Crystal record: InGa3Al2AsSb5 (P1)

InGa3Al2AsSb5 was modelled from Ga4Al2AsSb5 (C2; itself made from GaSb by substitution) by replacing 25% of the Ga by In in an ordered pattern.

Method
HSE06: hybrid DFT (VASP), gave the structure
r2SCAN: meta-GGA DFT (VASP), relaxed for itself
MACE-MPA-0: machine-learned potential, relaxed for itself

Computing times, on virtual CPUs of a shared Intel Xeon server
Method | k-points | One run
HSE06 (VASP) | 3×3×2 | 8.7 min on 16 CPUs
r2SCAN (VASP) | 5×5×3 | 3 min on 8 CPUs
MACE-MPA-0 | n/a | under 1 s on 1 CPU
One run is the wall time to compute the 12-atom cell from scratch, at fixed geometry with those k-points, plus any analysis of its bands, orbitals and charges, which differs between methods. Semilocal runs correct the energies, forces and stresses of HSE06 (VASP) for a coarse k-mesh, and a single run's time leaves them out.

Spin-orbit coupling is left out of the properties listed below, though the crystal holds Sb. The HSE06 k-mesh is coarse, which can put its gap about 0.05 eV off.

Structure
The crystal is triclinic, P1 (No. 1), with a = 6.135 Å, b = 7.513 Å, c = 8.687 Å, α = 73.2°, β = 90.0°, γ = 65.9°. Its sites are Al (0.027, 0.313, 0.426), (0.340, 0.685, 0.578); In (0.328, 0.668, 0.084); Ga (0.657, 0.999, 0.264), (0.653, 0.005, 0.736), (0.996, 0.330, 0.913); As (0.417, 0.000, 0.501); Sb (0.423, 0.013, 0.996), (0.771, 0.317, 0.175), (0.074, 0.665, 0.348), (0.747, 0.333, 0.661), (0.069, 0.671, 0.819).

Properties
Property | HSE06 | r2SCAN | MACE-MPA-0
Band gap (eV) | 0.93 | 0.61 | n/a
Formation energy (eV/atom) | −0.280 | −0.265 | −0.178
Volume per atom (Å³) | 28.89 | 28.89 | 29.62
Bulk modulus (GPa) | n/a | n/a | 49
Harmonic-mean electron mass (m_e) | n/a | 0.051 | n/a

In HSE06 the gap is direct; the valence edge is mainly Sb p; the conduction edge is mainly Sb s and Ga s. PBEsol in the program VASP disagrees on the band gap, giving 0.22 eV.

Stability
At 0 K, MACE-MPA-0 finds no imaginary vibration at the zone centre. Its HSE06 energy of mixing from Ga4Al2AsSb5 and In4Al2AsSb5 in the C2 structure is +9 meV/atom.